Relaxed structures: In4Ga2P3Sb3

In In4Ga2P3Sb3, a fraction x of the P atoms was replaced by As. Every composition used one cell of 12 atoms with 3 of these sites, and the atoms and the lattice relaxed.

In4Ga2P3Sb3 (C2), relaxed in LDA (CP2K):
{"group": "C2", "cell": {"a": 17.884, "b": 6.029, "c": 5.997, "beta": 90.69}, "sites": [["Ga", "4c", 0.08, 0.1107, 0.2384], ["In", "4c", 0.0831, 0.5571, 0.7561], ["In", "4c", 0.2476, 0.0778, 0.7066], ["P", "2a", 0, 0.318, 0], ["P", "4c", 0.1588, 0.323, 0.4821], ["Sb", "2b", 0, 0.8564, 0.5], ["Sb", "4c", 0.1667, 0.8443, 0.0177]]}

In4Ga2AsP2Sb3 (P1), relaxed in LDA (CP2K):
12
Lattice="9.0036 -3.0268 -0.0472 9.0073 3.0377 -0.043 -0.0301 0.0041 6.0345" pbc="T T T"
Sb 2.998 -0.945 0.092
Ga 10.395 -2.386 1.344
In 7.506 0.358 1.449
In 13.583 0.518 1.679
As 11.85 -1.064 2.846
Sb 8.99 2.163 2.976
P 6.14 -1.062 3.095
In 4.472 0.455 4.278
Ga 7.538 -2.356 4.534
In 10.451 0.377 4.551
Sb 15.003 -0.93 5.853
P 8.941 -1.099 5.984

In4Ga2As2PSb3 (C2), relaxed in LDA (CP2K):
{"group": "C2", "cell": {"a": 18.139, "b": 6.097, "c": 6.072, "beta": 90.48}, "sites": [["As", "4c", 0.1582, 0.3239, 0.481], ["Ga", "4c", 0.0778, 0.1049, 0.2347], ["In", "4c", 0.0813, 0.5614, 0.7599], ["In", "4c", 0.2473, 0.0802, 0.7167], ["P", "2a", 0, 0.3167, 0], ["Sb", "2b", 0, 0.8548, 0.5], ["Sb", "4c", 0.1652, 0.8438, 0.0173]]}

In4Ga2As3Sb3 (C2), relaxed in LDA (CP2K):
{"group": "C2", "cell": {"a": 18.272, "b": 6.133, "c": 6.113, "beta": 90.37}, "sites": [["As", "2a", 0, 0.317, 0], ["As", "4c", 0.1601, 0.3237, 0.4825], ["Ga", "4c", 0.0801, 0.1008, 0.2424], ["In", "4c", 0.083, 0.5662, 0.7545], ["In", "4c", 0.2474, 0.0802, 0.7209], ["Sb", "2b", 0, 0.8542, 0.5], ["Sb", "4c", 0.1654, 0.8434, 0.0175]]}
